Relaxed structures: FeWSn2

Biaxial strain was applied to FeWSn2 in the (010) plane. Positive strain is tensile. Indices refer to the conventional cell of the ordered crystal (P21). The atoms and the rest of the lattice relaxed, so that the only stress is the imposed one.

FeWSn2 (P21), +0.8% biaxial strain in the (010) plane, spin-polarized, relaxed in PBE (VASP):
{"group": "P2_1", "cell": {"a": 5.373, "b": 5.085, "c": 5.38, "beta": 93.57}, "sites": [["Fe", "2a", 0.3311, 0.853, 0.3675], ["Sn", "2a", 0.1752, 0.3372, 0.4329], ["Sn", "2a", 0.3756, 0.6668, 0.884], ["W", "2a", 0.0916, 0.143, 0.914]]}

FeWSn2 (P21), +1.6% biaxial strain in the (010) plane, spin-polarized, relaxed in PBE (VASP):
{"group": "P2_1", "cell": {"a": 5.416, "b": 5.053, "c": 5.422, "beta": 93.57}, "sites": [["Fe", "2a", 0.3321, 0.8518, 0.3656], ["Sn", "2a", 0.1754, 0.3359, 0.4333], ["Sn", "2a", 0.3759, 0.6679, 0.8827], ["W", "2a", 0.0884, 0.1444, 0.9143]]}

FeWSn2 (P21), +2.4% biaxial strain in the (010) plane, spin-polarized, relaxed in PBE (VASP):
{"group": "P2_1", "cell": {"a": 5.458, "b": 5.023, "c": 5.465, "beta": 93.57}, "sites": [["Fe", "2a", 0.3332, 0.8503, 0.3634], ["Sn", "2a", 0.1757, 0.3344, 0.4336], ["Sn", "2a", 0.376, 0.6691, 0.8812], ["W", "2a", 0.085, 0.1462, 0.9142]]}

FeWSn2 (P21), +2.4% biaxial strain in the (010) plane, other dimensions held, spin-polarized, relaxed in PBE (VASP):
{"group": "P2_1", "cell": {"a": 5.458, "b": 5.117, "c": 5.465, "beta": 93.57}, "sites": [["Fe", "2a", 0.3257, 0.8519, 0.3601], ["Sn", "2a", 0.1756, 0.3353, 0.434], ["Sn", "2a", 0.3761, 0.6682, 0.8818], ["W", "2a", 0.085, 0.1446, 0.9139]]}
